Relaxed structures: Sn6Ge3Si5

In Sn6Ge3Si5, every Sn atom was replaced by C or Pb. Each began in the structure of Sn6Ge3Si5, and the atoms and the lattice relaxed within its symmetry.

Sn6Ge3Si5 (R3m), relaxed in PBEsol (VASP):
{"group": "R3m", "cell": {"a": 4.206, "c": 72.691}, "sites": [["Ge", "3a", 0, 0, 0.0672], ["Ge", "3a", 0, 0, 0.3581], ["Ge", "3a", 0, 0, 0.9666], ["Si", "3a", 0, 0, 0.1004], ["Si", "3a", 0, 0, 0.2189], ["Si", "3a", 0, 0, 0.391], ["Si", "3a", 0, 0, 0.6428], ["Si", "3a", 0, 0, 0.9334], ["Sn", "3a", 0, 0, 0.2547], ["Sn", "3a", 0, 0, 0.5015], ["Sn", "3a", 0, 0, 0.5402], ["Sn", "3a", 0, 0, 0.6785], ["Sn", "3a", 0, 0, 0.7791], ["Sn", "3a", 0, 0, 0.8178]]}

C6Ge3Si5 (R3m), unstable to distortion according to a learned potential, relaxed in PBEsol (VASP):
{"group": "R3m", "cell": {"a": 2.956, "c": 69.651}, "sites": [["C", "3a", 0, 0, 0.2306], ["C", "3a", 0, 0, 0.5052], ["C", "3a", 0, 0, 0.527], ["C", "3a", 0, 0, 0.6753], ["C", "3a", 0, 0, 0.8087], ["C", "3a", 0, 0, 0.8305], ["Ge", "3a", 0, 0, 0.0959], ["Ge", "3a", 0, 0, 0.3536], ["Ge", "3a", 0, 0, 0.9428], ["Si", "3a", 0, 0, 0.1314], ["Si", "3a", 0, 0, 0.2039], ["Si", "3a", 0, 0, 0.3893], ["Si", "3a", 0, 0, 0.6487], ["Si", "3a", 0, 0, 0.9071]]}

Pb6Ge3Si5 (R3m), unstable to distortion according to a learned potential, relaxed in PBEsol (VASP):
{"group": "R3m", "cell": {"a": 4.167, "c": 79.629}, "sites": [["Ge", "3a", 0, 0, 0.0637], ["Ge", "3a", 0, 0, 0.358], ["Ge", "3a", 0, 0, 0.968], ["Pb", "3a", 0, 0, 0.2581], ["Pb", "3a", 0, 0, 0.5056], ["Pb", "3a", 0, 0, 0.5445], ["Pb", "3a", 0, 0, 0.6772], ["Pb", "3a", 0, 0, 0.774], ["Pb", "3a", 0, 0, 0.8126], ["Si", "3a", 0, 0, 0.0938], ["Si", "3a", 0, 0, 0.225], ["Si", "3a", 0, 0, 0.3879], ["Si", "3a", 0, 0, 0.6436], ["Si", "3a", 0, 0, 0.9379]]}

Pb6Ge3Si5 (R3m), held on the lattice of Sn6Ge3Si5, relaxed in r2SCAN (VASP):
{"group": "R3m", "cell": {"a": 4.224, "c": 72.719}, "sites": [["Ge", "3a", 0, 0, 0.0324], ["Ge", "3a", 0, 0, 0.6419], ["Ge", "3a", 0, 0, 0.9346], ["Pb", "3a", 0, 0, 0.1841], ["Pb", "3a", 0, 0, 0.2236], ["Pb", "3a", 0, 0, 0.3216], ["Pb", "3a", 0, 0, 0.4578], ["Pb", "3a", 0, 0, 0.4974], ["Pb", "3a", 0, 0, 0.7434], ["Si", "3a", 0, 0, 0.0648], ["Si", "3a", 0, 0, 0.3573], ["Si", "3a", 0, 0, 0.6098], ["Si", "3a", 0, 0, 0.7792], ["Si", "3a", 0, 0, 0.9022]]}

Pb6Ge3Si5 (R3m), held on the lattice of Sn6Ge3Si5, relaxed in PBEsol (VASP):
{"group": "R3m", "cell": {"a": 4.21, "c": 72.561}, "sites": [["Ge", "3a", 0, 0, 0.0322], ["Ge", "3a", 0, 0, 0.6419], ["Ge", "3a", 0, 0, 0.9349], ["Pb", "3a", 0, 0, 0.1844], ["Pb", "3a", 0, 0, 0.2238], ["Pb", "3a", 0, 0, 0.3217], ["Pb", "3a", 0, 0, 0.4577], ["Pb", "3a", 0, 0, 0.4972], ["Pb", "3a", 0, 0, 0.7432], ["Si", "3a", 0, 0, 0.0646], ["Si", "3a", 0, 0, 0.3574], ["Si", "3a", 0, 0, 0.6097], ["Si", "3a", 0, 0, 0.779], ["Si", "3a", 0, 0, 0.9024]]}
